Computed properties of CdSiAsBr (P3m1)

CdSiAsBr was modelled from HgSiPCl (P3m1; itself made from GaSe by substitution) by replacing Hg by Cd, then replacing P by Sb, then replacing Sb by As, then replacing Cl by Br.

Method
rev-vdW-DF2: plane-wave DFT (VASP), gave the structure

Computing times, on virtual CPUs of a shared server
Method | k-points | One run
rev-vdW-DF2 (VASP) | 10×10×3 | 1.8 min on 4 CPUs
MS2 (VASP) | 10×10×3 | 5.4 min on 2 CPUs
One run is the wall time to compute the 8-atom cell from scratch, at fixed geometry with those k-points, plus any analysis of its bands, orbitals and charges, which differs between methods.

A machine-learned potential finds that this structure, once disturbed, distorts and gains at least 176 meV per atom. The density of states is a broadened average over interpolated bands, and can be 20% or more from the value at the Fermi level itself. The orbitals' densities at the program's own Fermi level add up to more than the rev-vdW-DF2 density of states. Two such values in three are over 10% too low, and some by half. The formation energy's elemental references include the Br2 molecule. A review of the runs doubts the density of states, as the average over energy may be far from the value at the Fermi level itself, and can even change the other way.

Properties
Property | rev-vdW-DF2
Formation energy (eV/atom) | 0.089
Volume per atom (Å³) | 27.64
Density of states at E_F (states/eV per atom) | 0.16

It has no band gap in rev-vdW-DF2.

Stability
In rev-vdW-DF2 it is unstable against its elements.

Structure
Trigonal, P3m1 (No. 156), with a = 4.329 Å, c = 13.622 Å
Si 1b (1/3, 2/3, 0.1149), 1b (1/3, 2/3, 0.3127)
As 1c (2/3, 1/3, 0.3803), 1b (1/3, 2/3, 0.9445)
Br 1b (1/3, 2/3, 0.5610), 1c (2/3, 1/3, 0.1357)
Cd 1c (2/3, 1/3, 0.6751), 1c (2/3, 1/3, 0.8757)